Crystal record: Cu2GeO2 (C2/c)

Cu2GeO2 was built from Ag2GeO2 (C2/c; itself made from Cu2PbO2 by substitution) by replacing Ag by Cu.

PBEsol: plane-wave DFT (VASP), gave the structure
MACE-MPA-0: machine-learned potential, relaxed for itself

Computing times, on virtual CPUs of a shared server
Method | k-points | One run
PBEsol (VASP) | 5×5×6 | 3 min on 2 CPUs
MACE-MPA-0 | n/a | under 1 s on 1 CPU
One run is the wall time to compute the 10-atom cell from scratch, at fixed geometry with those k-points, plus any analysis of its bands, orbitals and charges, which differs between methods.

Property | PBEsol | MACE-MPA-0
Band gap (eV) | 0.96 | n/a
Formation energy (eV/atom) | −0.735 | −0.769
Volume per atom (Å³) | 12.38 | 13.34
Bulk modulus (GPa) | n/a | 57
Harmonic-mean electron mass (m_e) | 0.466 | n/a
Highest TO phonon at Γ (cm⁻¹) | n/a | 528

In PBEsol the gap is indirect; the valence edge is mainly Cu d and O p.

At 0 K, local-orbital PBE in the program CP2K finds no imaginary vibration at the zone centre, though MACE-MPA-0 finds a vibration that is very soft or unstable.

The crystal is monoclinic (C2/c). Its primitive cell in fractional coordinates:
a, b, c = 5.454, 5.454, 5.406 Å; α, β, γ = 116.4°, 116.4°, 91.6°
O 0.7439 0.6376 0.2625
O 0.3624 0.2561 0.2375
O 0.2561 0.3624 0.7375
O 0.6376 0.7439 0.7625
Ge 0.3823 0.6177 0.25
Ge 0.6177 0.3823 0.75
Cu 0 0 0
Cu 0 0 0.5
Cu 0 0.5 0.5
Cu 0.5 0 0

Ge has 4 O at 1.94 to 2.22 Å.